Relaxed structures: TiSnS3Se

One point defect at a time was put into TiSnS3Se: Ti vacancy; Sn interstitial; O interstitial. The perfect cell has 24 atoms. Its lattice was held, and the atoms relaxed.

TiSnS3Se (P3m1), relaxed in PBE+D3(BJ) (VASP):
{"group": "P3m1", "cell": {"a": 3.575, "c": 11.608}, "sites": [["S", "1b", "1/3", "2/3", 0.0138], ["S", "1b", "1/3", "2/3", 0.4855], ["S", "1c", "2/3", "1/3", 0.2442], ["Se", "1a", 0, 0, 0.7606], ["Sn", "1c", "2/3", "1/3", 0.6163], ["Ti", "1a", 0, 0, 0.1297]]}

A neutral Ti vacancy in TiSnS3Se (P3m1), 24-atom cell, spin-polarized, relaxed in PBE+D3(BJ) (VASP):
{"group": "P3m1", "cell": {"a": 7.15, "c": 11.608}, "sites": [["S", "1b", "1/3", "2/3", 0.2454], ["S", "1c", "2/3", "1/3", 0.0073], ["S", "1c", "2/3", "1/3", 0.4868], ["S", "3d", 0.1666, 0.3332, 0.4877], ["S", "3d", 0.1745, 0.349, 0.0155], ["S", "3d", 0.343, 0.1715, 0.2334], ["Se", "1a", 0, 0, 0.766], ["Se", "3d", 0.0007, 0.5003, 0.766], ["Sn", "1b", "1/3", "2/3", 0.6184], ["Sn", "3d", 0.3331, 0.1666, 0.6186], ["Ti", "3d", 0, 0.5, 0.1276]]}

A neutral Sn interstitial in TiSnS3Se (P3m1), 24-atom cell, relaxed in PBE+D3(BJ) (VASP) (doubtful: the cells may differ in a second way, such as a distortion that only some of them made, so their differences needn't come from the stated change):
{"group": "P3m1", "cell": {"a": 7.15, "c": 11.608}, "sites": [["S", "1a", 0, 0, 0.2356], ["S", "1b", "1/3", "2/3", 0.0089], ["S", "1c", "2/3", "1/3", 0.4836], ["S", "3d", 0.0046, 0.5023, 0.2508], ["S", "3d", 0.1554, 0.3108, 0.4696], ["S", "3d", 0.3306, 0.1653, 0.0154], ["Se", "1a", 0, 0, 0.7584], ["Se", "3d", 0.0312, 0.5156, 0.7498], ["Sn", "1b", "1/3", "2/3", 0.5665], ["Sn", "1c", "2/3", "1/3", 0.8783], ["Sn", "3d", 0.3301, 0.165, 0.6106], ["Ti", "1c", "2/3", "1/3", 0.1467], ["Ti", "3d", 0.1729, 0.3458, 0.1313]]}

A neutral O interstitial in TiSnS3Se (P3m1), 24-atom cell, relaxed in PBE+D3(BJ) (VASP):
25
Lattice="7.1504 0 0 -3.5752 6.1925 0 0 0 11.6084" pbc="T T T"
S -1.683 5.161 0.135
S 0.076 2.01 0.221
S 1.921 5.08 0.192
O 4.214 1.473 0.424
Ti 5.256 2.966 1.286
Ti 0.062 5.954 1.434
Ti 0.01 0.058 1.679
Ti 1.699 3.141 1.718
S 1.967 1.016 2.776
S 5.48 0.987 2.914
S 3.671 4.047 2.851
S -0.085 4.112 2.869
S -0.062 2.085 5.617
S 3.51 2.099 5.63
S -1.866 5.201 5.618
S 1.728 5.193 5.617
Sn 1.72 1.067 7.144
Sn 5.303 1.063 7.138
Sn -0.078 4.172 7.105
Sn 3.501 4.157 7.151
Se 3.514 0.048 8.811
Se 7.089 0.027 8.819
Se 1.669 3.147 8.792
Se 5.31 3.131 8.801
S 3.277 2.786 11.5
